Relaxed structures: MgTiO3

Films of MgTiO3 were cut with (001), (010), (100) or (110) faces. Each has the bulk's composition, and bare surfaces. Indices refer to the conventional cell of the ordered crystal (P-1). The in-plane lattice was held at the bulk's, and all atoms relaxed.

MgTiO3 (P-1), relaxed in r2SCAN+D3(BJ):
{"group": "P-1", "cell": {"a": 5.412, "b": 5.447, "c": 5.67, "alpha": 64.87, "beta": 70.54, "gamma": 71.45}, "sites": [["Mg", "2i", 0.078, 0.4511, 0.2449], ["O", "2i", 0.1573, 0.6925, 0.8712], ["O", "2i", 0.267, 0.5422, 0.4528], ["O", "2i", 0.3518, 0.1057, 0.3354], ["Ti", "2i", 0.4111, 0.7511, 0.5753]]}

The (001) surface of MgTiO3 (P-1), 10.1 Å film, relaxed in HSE06:
20
Lattice="5.4595 -0.0029 0 -1.6556 5.1588 0 0 0 21.8297" pbc="T T F"
O 1.848 0.666 6.562
Mg 1.372 4.473 7.289
O 0.237 2.924 7.532
Ti 1.668 1.634 7.955
O 2.787 3.271 8.112
O 3.32 0.751 8.711
Ti 4.462 2.324 8.759
O 0.387 1.016 9.144
Mg 3.035 4.679 9.694
O -1.029 3.273 10.23
O 2.562 4.668 11.6
Mg 3.958 3.26 12.136
O 2.802 1.766 12.686
Ti 4.186 0.456 13.071
O -0.132 2.032 13.119
O -1.254 4.67 13.718
Ti 1.521 1.148 13.874
O 1.296 5.017 14.298
Mg 0.161 3.468 14.541
O 1.341 2.117 15.267

The (001) surface of MgTiO3 (P-1), 10.1 Å film, relaxed in PBEsol:
20
Lattice="5.4502 0 0 -1.6501 5.1545 0 0 0 21.8297" pbc="T T F"
O 1.847 0.68 6.545
Mg 1.385 4.489 7.277
O 0.244 2.938 7.516
Ti 1.675 1.651 7.953
O 2.799 3.291 8.105
O 3.321 0.763 8.714
Ti 4.466 2.34 8.755
O 0.401 1.027 9.147
Mg 3.036 4.687 9.692
O -1.002 3.292 10.235
O 2.537 4.645 11.595
Mg 3.949 3.25 12.138
O 2.784 1.755 12.683
Ti 4.169 0.442 13.074
O -0.136 2.019 13.116
O -1.264 4.646 13.725
Ti 1.509 1.131 13.877
O 1.291 4.999 14.313
Mg 0.15 3.447 14.553
O 1.337 2.102 15.285

The (001) surface of MgTiO3 (P-1), 10.1 Å film, relaxed in r2SCAN:
20
Lattice="5.4669 -0.0156 0 -1.6698 5.1579 0 0 0 21.8297" pbc="T T F"
O 1.845 0.648 6.562
Mg 1.376 4.468 7.284
O 0.239 2.919 7.523
Ti 1.674 1.627 7.965
O 2.795 3.271 8.115
O 3.33 0.736 8.718
Ti 4.474 2.317 8.766
O 0.396 1.018 9.169
Mg 3.028 4.663 9.694
O -1.017 3.296 10.238
O 2.534 4.634 11.592
Mg 3.955 3.251 12.136
O 2.791 1.755 12.661
Ti 4.179 0.44 13.064
O -0.143 2.037 13.112
O -1.278 4.659 13.715
Ti 1.513 1.146 13.865
O 1.278 5.011 14.307
Mg 0.14 3.462 14.546
O 1.342 2.124 15.267

The (001) surface of MgTiO3 (P-1), 10.1 Å film, relaxed in r2SCAN+D3(BJ):
20
Lattice="5.4471 -0.0378 0 -1.6849 5.1428 0 0 0 21.8297" pbc="T T F"
O 1.833 0.628 6.576
Mg 1.367 4.446 7.288
O 0.234 2.897 7.522
Ti 1.668 1.61 7.978
O 2.783 3.251 8.125
O 3.319 0.718 8.731
Ti 4.461 2.295 8.782
O 0.399 1.024 9.2
Mg 2.998 4.63 9.703
O -1.005 3.311 10.243
O 2.484 4.58 11.587
Mg 3.928 3.223 12.127
O 2.764 1.723 12.63
Ti 4.15 0.414 13.048
O -0.156 2.03 13.099
O -1.304 4.639 13.705
Ti 1.496 1.137 13.852
O 1.245 4.993 14.308
Mg 0.112 3.444 14.542
O 1.331 2.119 15.253

The (010) surface of MgTiO3 (P-1), 9.7 Å film, relaxed in HSE06:
20
Lattice="5.418 0.0016 0 -1.8672 5.4106 0 0 0 21.6866" pbc="T T F"
O 2.635 2.318 6.45
Ti 1.214 2.601 7.352
O 0.23 1.15 7.547
Mg 3.878 2.07 7.997
O -0.279 3.748 8.111
Mg 3.521 4.963 8.628
O 2.223 3.266 8.814
O 3.583 0.459 9.114
Ti 0.834 4.452 9.606
O -0.864 5.087 10.296
O 1.089 4.03 11.391
Ti -0.609 4.665 12.08
O 3.928 3.249 12.573
O -0.131 0.44 12.873
Mg 2.122 4.156 13.058
O 0.504 5.369 13.575
Mg 3.632 1.638 13.689
O 1.862 2.556 14.139
Ti 0.879 1.106 14.334
O 4.875 1.391 15.236

The (010) surface of MgTiO3 (P-1), 9.7 Å film, relaxed in PBEsol:
20
Lattice="5.4122 0 0 -1.8667 5.4238 0 0 0 21.6866" pbc="T T F"
O 2.639 2.363 6.439
Ti 1.204 2.635 7.35
O 0.234 1.167 7.544
Mg 3.868 2.09 7.994
O -0.29 3.779 8.098
Mg 3.51 4.983 8.62
O 2.216 3.274 8.826
O 3.579 0.475 9.113
Ti 0.827 4.47 9.605
O -0.875 5.097 10.297
O 1.097 4.041 11.389
Ti -0.605 4.669 12.082
O 3.922 3.24 12.573
O -0.127 0.44 12.861
Mg 2.125 4.155 13.066
O 0.512 5.359 13.589
Mg 3.633 1.625 13.693
O 1.855 2.548 14.142
Ti 0.885 1.079 14.337
O 4.862 1.352 15.247

The (010) surface of MgTiO3 (P-1), 9.7 Å film, relaxed in r2SCAN:
20
Lattice="5.4214 0.0006 0 -1.8694 5.3995 0 0 0 21.6866" pbc="T T F"
O 2.665 2.306 6.44
Ti 1.227 2.61 7.333
O 0.239 1.154 7.535
Mg 3.891 2.08 8.001
O -0.278 3.758 8.106
Mg 3.529 4.964 8.63
O 2.242 3.267 8.805
O 3.606 0.479 9.13
Ti 0.839 4.45 9.605
O -0.864 5.103 10.298
O 1.087 3.995 11.389
Ti -0.615 4.648 12.081
O 3.909 3.22 12.557
O -0.149 0.432 12.882
Mg 2.116 4.134 13.057
O 0.501 5.34 13.581
Mg 3.623 1.618 13.686
O 1.854 2.544 14.151
Ti 0.866 1.089 14.354
O 4.849 1.393 15.247

The (010) surface of MgTiO3 (P-1), 9.7 Å film, relaxed in r2SCAN+D3(BJ):
20
Lattice="5.4117 -0.0105 0 -1.8771 5.3507 0 0 0 21.6866" pbc="T T F"
O 2.664 2.284 6.434
Ti 1.224 2.599 7.318
O 0.23 1.149 7.515
Mg 3.881 2.066 8.002
O -0.279 3.743 8.11
Mg 3.519 4.927 8.644
O 2.237 3.239 8.799
O 3.619 0.492 9.163
Ti 0.834 4.414 9.612
O -0.861 5.085 10.302
O 1.066 3.923 11.384
Ti -0.629 4.595 12.075
O 3.874 3.156 12.523
O 5.256 0.409 12.888
Mg 2.097 4.072 13.043
O 0.483 5.265 13.577
Mg 3.612 1.582 13.685
O 1.851 2.509 14.172
Ti 0.858 1.059 14.369
O 4.829 1.364 15.252

The (100) surface of MgTiO3 (P-1), 10.0 Å film, relaxed in r2SCAN+D3(BJ):
20
Lattice="5.6703 -0.0252 0 -2.2923 4.9413 0 0 0 22.2606" pbc="T T F"
O 4.096 1.34 6.783
Mg -0.034 2.358 7.003
O 1.545 1.747 7.822
O 0.285 3.99 7.903
Ti 3.144 0.784 8.141
Ti 1.64 3.122 9.197
O 2.231 4.866 9.291
O 3.103 2.004 9.804
O 0.586 2.674 10.523
Mg 4.832 1.302 10.674
Mg 2.037 1.602 11.587
O 0.613 0.255 11.737
O 3.766 0.9 12.456
O 2.345 2.979 12.969
Ti 2.937 4.723 13.064
Ti 3.725 2.119 14.12
O -0.347 1.181 14.438
O -1.379 3.879 14.357
Mg 1.233 0.57 15.257
O 2.773 1.563 15.478
